Relaxed structures: SrN

In SrN, one N atom in 16 (6-fold site) was replaced by C, O or P. All runs used one cell of 32 atoms, in which the atoms and the lattice relaxed.

C substituting for N (6-fold site) in SrN (C2/m), 1 in 16, relaxed in r2SCAN:
32
Lattice="-6.7552 -5.6915 0.022 -6.1773 1.8951 -6.747 0.575 -7.5872 -6.7699" pbc="T T T"
Sr -7.711 -7.581 -12.777
N -9.162 -9.468 -11.871
Sr -3.886 -5.692 -10.887
Sr -10.593 -7.599 -10.745
N -6.138 -7.575 -10.659
N -6.122 -3.804 -10.654
N -5.602 -7.586 -9.577
N -5.606 -3.788 -9.564
Sr -7.928 -9.438 -9.535
Sr -7.917 -5.689 -9.469
C -2.713 -5.69 -8.498
N -9.342 -7.57 -8.411
N -9.358 -3.795 -8.43
Sr -10.789 -5.694 -7.488
Sr -4.11 -7.679 -7.44
Sr -4.106 -3.699 -7.436
Sr -8.282 -7.608 -5.998
Sr -1.576 -5.686 -5.95
Sr -8.297 -3.79 -6.01
N -9.726 -5.71 -5.091
N -2.978 -7.601 -5.027
N -2.995 -3.782 -5.031
Sr -4.434 -5.697 -3.991
Sr -4.418 -1.881 -4.004
N -6.726 -7.597 -3.899
N -6.72 -3.789 -3.929
N -6.184 -7.608 -2.816
Sr -8.505 -5.743 -2.768
N -6.229 -3.786 -2.828
Sr -1.743 -3.794 -2.723
N -3.188 -1.919 -1.668
Sr -4.633 -3.798 -0.745

C substituting for N (6-fold site) in SrN (C2/m), 1 in 16, relaxed in PBEsol:
32
Lattice="-6.6817 -5.6189 0.0138 -6.1177 1.8706 -6.6893 0.561 -7.4906 -6.7047" pbc="T T T"
Sr -7.618 -7.486 -12.664
N -9.067 -9.347 -11.769
Sr -3.871 -5.62 -10.789
Sr -10.496 -7.503 -10.656
N -6.081 -7.485 -10.563
N -6.063 -3.757 -10.567
Sr -7.85 -9.32 -9.456
N -5.55 -7.49 -9.472
N -5.555 -3.743 -9.467
Sr -7.836 -5.616 -9.383
C -2.709 -5.616 -8.426
N -9.281 -3.746 -8.36
N -9.266 -7.477 -8.339
Sr -4.079 -7.58 -7.364
Sr -10.704 -5.621 -7.425
Sr -4.085 -3.656 -7.362
Sr -8.192 -7.51 -5.956
Sr -8.207 -3.745 -5.966
Sr -1.538 -5.613 -5.904
N -9.625 -5.637 -5.055
N -2.931 -7.503 -4.984
N -2.952 -3.736 -4.987
Sr -4.393 -5.624 -3.963
Sr -4.382 -1.858 -3.968
N -6.656 -7.498 -3.886
N -6.652 -3.739 -3.911
N -6.121 -7.509 -2.793
Sr -8.41 -5.667 -2.757
N -6.168 -3.738 -2.799
Sr -1.719 -3.747 -2.699
N -3.159 -1.891 -1.652
Sr -4.6 -3.747 -0.74

O substituting for N (6-fold site) in SrN (C2/m), 1 in 16, relaxed in r2SCAN:
32
Lattice="-6.7148 -5.6258 -0.011 -6.1746 1.8747 -6.6917 0.5395 -7.5008 -6.6812" pbc="T T T"
Sr -7.708 -7.506 -12.648
N -9.156 -9.389 -11.674
Sr -10.63 -7.499 -10.67
Sr -3.913 -5.626 -10.659
N -6.169 -7.482 -10.576
N -6.177 -3.777 -10.588
N -5.631 -7.478 -9.475
N -5.63 -3.78 -9.493
Sr -7.886 -9.353 -9.42
Sr -7.911 -5.625 -9.418
N -9.378 -7.543 -8.363
O -2.636 -5.624 -8.359
N -9.358 -3.752 -8.359
Sr -4.087 -7.503 -7.418
Sr -10.809 -5.62 -7.421
Sr -4.097 -3.754 -7.421
Sr -8.265 -7.492 -5.974
Sr -1.525 -5.628 -5.959
Sr -8.245 -3.754 -5.963
N -2.99 -7.48 -5.074
N -2.985 -3.773 -5.071
N -9.709 -5.615 -4.999
Sr -4.451 -5.619 -3.976
Sr -4.456 -1.883 -3.969
N -6.719 -7.492 -3.9
N -6.732 -3.753 -3.866
N -6.188 -7.488 -2.801
N -6.194 -3.756 -2.766
Sr -8.433 -5.637 -2.742
Sr -1.727 -3.762 -2.73
N -3.184 -1.835 -1.67
Sr -4.621 -3.751 -0.722

O substituting for N (6-fold site) in SrN (C2/m), 1 in 16, relaxed in PBEsol:
32
Lattice="-6.6409 -5.5589 -0.0164 -6.1126 1.853 -6.6377 0.5282 -7.4117 -6.6212" pbc="T T T"
Sr -7.623 -7.416 -12.549
N -9.053 -9.276 -11.578
Sr -10.527 -7.409 -10.584
Sr -3.879 -5.56 -10.564
N -6.107 -7.391 -10.502
N -6.118 -3.732 -10.509
N -5.581 -7.388 -9.391
N -5.579 -3.737 -9.405
Sr -7.8 -9.241 -9.341
Sr -7.829 -5.557 -9.342
N -9.292 -7.452 -8.296
O -2.62 -5.557 -8.285
N -9.273 -3.706 -8.29
Sr -4.067 -7.411 -7.351
Sr -10.71 -5.553 -7.357
Sr -4.068 -3.712 -7.355
Sr -8.16 -7.401 -5.933
Sr -1.499 -5.562 -5.914
Sr -8.146 -3.709 -5.921
N -2.954 -7.391 -5.032
N -9.592 -5.549 -4.963
N -2.943 -3.727 -5.029
N -6.646 -7.401 -3.878
Sr -4.41 -5.553 -3.946
Sr -4.413 -1.861 -3.941
N -6.661 -3.711 -3.847
N -6.125 -7.396 -2.769
Sr -8.338 -5.571 -2.718
N -6.128 -3.713 -2.74
Sr -1.708 -3.716 -2.706
N -3.168 -1.814 -1.657
Sr -4.587 -3.707 -0.713

P substituting for N (6-fold site) in SrN (C2/m), 1 in 16, relaxed in r2SCAN:
32
Lattice="-6.7921 -5.764 0.0477 -6.1828 1.9157 -6.7925 0.6029 -7.6832 -6.8446" pbc="T T T"
Sr -7.741 -7.644 -12.894
N -9.203 -9.582 -11.994
Sr -3.888 -5.773 -11.072
Sr -10.636 -7.702 -10.798
N -6.134 -7.588 -10.792
N -6.122 -3.837 -10.617
Sr -7.854 -9.386 -9.701
N -5.581 -7.66 -9.71
Sr -7.94 -5.752 -9.502
N -5.596 -3.804 -9.533
N -9.359 -7.637 -8.47
P -2.502 -5.762 -8.501
N -9.401 -3.847 -8.486
Sr -10.82 -5.761 -7.56
Sr -4.158 -7.882 -7.495
Sr -4.123 -3.631 -7.431
Sr -8.318 -7.741 -6.037
Sr -8.355 -3.839 -6.039
Sr -1.545 -5.762 -5.802
N -9.762 -5.802 -5.128
N -3.011 -7.714 -5.041
N -3.029 -3.819 -5.032
N -6.745 -7.813 -3.952
Sr -4.462 -5.798 -4.029
N -6.728 -3.824 -3.994
Sr -4.427 -1.885 -4.025
N -6.195 -7.766 -2.862
N -6.222 -3.818 -2.912
Sr -8.442 -5.988 -2.847
Sr -1.773 -3.856 -2.712
N -3.223 -1.969 -1.692
Sr -4.658 -3.861 -0.773

P substituting for N (6-fold site) in SrN (C2/m), 1 in 16, relaxed in PBEsol:
32
Lattice="-6.7194 -5.6912 0.0461 -6.1143 1.8875 -6.7335 0.592 -7.5821 -6.7847" pbc="T T T"
Sr -7.636 -7.548 -12.782
N -9.093 -9.459 -11.89
Sr -3.862 -5.692 -10.983
Sr -10.521 -7.608 -10.71
N -6.064 -7.493 -10.698
N -6.05 -3.796 -10.54
Sr -7.766 -9.276 -9.614
N -5.519 -7.56 -9.605
Sr -7.847 -5.681 -9.417
N -5.53 -3.759 -9.447
N -9.271 -7.545 -8.397
P -2.509 -5.687 -8.431
N -9.306 -3.801 -8.413
Sr -10.723 -5.685 -7.497
Sr -4.128 -7.788 -7.422
Sr -4.096 -3.578 -7.367
Sr -8.228 -7.644 -5.988
Sr -8.257 -3.797 -5.984
Sr -1.511 -5.687 -5.764
N -9.66 -5.73 -5.087
N -2.964 -7.613 -5.001
N -2.988 -3.771 -4.991
Sr -4.419 -5.719 -4.002
N -6.672 -3.776 -3.951
Sr -4.388 -1.862 -3.985
N -6.672 -7.712 -3.934
N -6.158 -3.772 -2.863
N -6.129 -7.668 -2.836
Sr -8.348 -5.905 -2.825
Sr -1.745 -3.809 -2.689
N -3.188 -1.94 -1.675
Sr -4.62 -3.811 -0.764
